Relaxed structures: In3GaN4

One point defect at a time was put into In3GaN4: N vacancy (site 2 of 4); In vacancy (site 1 of 3); Ga interstitial. The perfect cell has 32 atoms. Its lattice was held, and the atoms relaxed.

A neutral N vacancy (site 2 of 4) in In3GaN4 (P3m1), 32-atom cell, relaxed in PBE (Quantum ESPRESSO):
{"group": "P3m1", "cell": {"a": 6.971, "c": 11.35}, "sites": [["Ga", "1a", 0, 0, 0.504], ["Ga", "3d", 0.5004, 0.0009, 0.5026], ["In", "1a", 0, 0, 0.0012], ["In", "1c", "2/3", "1/3", 0.2604], ["In", "1c", "2/3", "1/3", 0.7412], ["In", "3d", 0.1606, 0.3212, 0.2585], ["In", "3d", 0.1668, 0.3337, 0.7413], ["In", "3d", 0.5004, 0.0008, 0.0012], ["N", "1a", 0, 0, 0.6761], ["N", "1c", "2/3", "1/3", 0.4537], ["N", "1c", "2/3", "1/3", 0.9332], ["N", "3d", 0.0003, 0.5001, 0.675], ["N", "3d", 0.0017, 0.5008, 0.1934], ["N", "3d", 0.1661, 0.3322, 0.4528], ["N", "3d", 0.1665, 0.333, 0.9344]]}

A neutral In vacancy (site 1 of 3) in In3GaN4 (P3m1), 32-atom cell, spin-polarized, relaxed in PBE (Quantum ESPRESSO):
{"group": "P3m1", "cell": {"a": 6.971, "c": 11.35}, "sites": [["Ga", "1b", "1/3", "2/3", 0.5044], ["Ga", "3d", 0.3381, 0.169, 0.5028], ["In", "1a", 0, 0, 0.7416], ["In", "1b", "1/3", "2/3", 0.9992], ["In", "3d", 0.0008, 0.5004, 0.7414], ["In", "3d", 0.0047, 0.5024, 0.2611], ["In", "3d", 0.3335, 0.1667, 0.0004], ["N", "1a", 0, 0, 0.4711], ["N", "1a", 0, 0, 0.9329], ["N", "1b", "1/3", "2/3", 0.1913], ["N", "1b", "1/3", "2/3", 0.6752], ["N", "3d", 0.0002, 0.5001, 0.4541], ["N", "3d", 0.0005, 0.5002, 0.9315], ["N", "3d", 0.3338, 0.1669, 0.6751], ["N", "3d", 0.3584, 0.1792, 0.1885]]}

A neutral Ga interstitial in In3GaN4 (P3m1), 32-atom cell, relaxed in PBE (Quantum ESPRESSO):
{"group": "P3m1", "cell": {"a": 6.971, "c": 11.35}, "sites": [["Ga", "1a", 0, 0, 0.5075], ["Ga", "1b", "1/3", "2/3", 0.393], ["Ga", "3d", 0.5127, 0.0255, 0.5124], ["In", "1a", 0, 0, 0.9917], ["In", "1c", "2/3", "1/3", 0.2535], ["In", "1c", "2/3", "1/3", 0.7499], ["In", "3d", 0, 0.5, 0.9972], ["In", "3d", 0.1638, 0.3275, 0.2466], ["In", "3d", 0.1665, 0.333, 0.7422], ["N", "1a", 0, 0, 0.1833], ["N", "1a", 0, 0, 0.6784], ["N", "1c", "2/3", "1/3", 0.4513], ["N", "1c", "2/3", "1/3", 0.9353], ["N", "3d", 0.1623, 0.3245, 0.4552], ["N", "3d", 0.1675, 0.335, 0.9315], ["N", "3d", 0.5018, 0.0037, 0.6792], ["N", "3d", 0.5026, 0.0052, 0.1867]]}
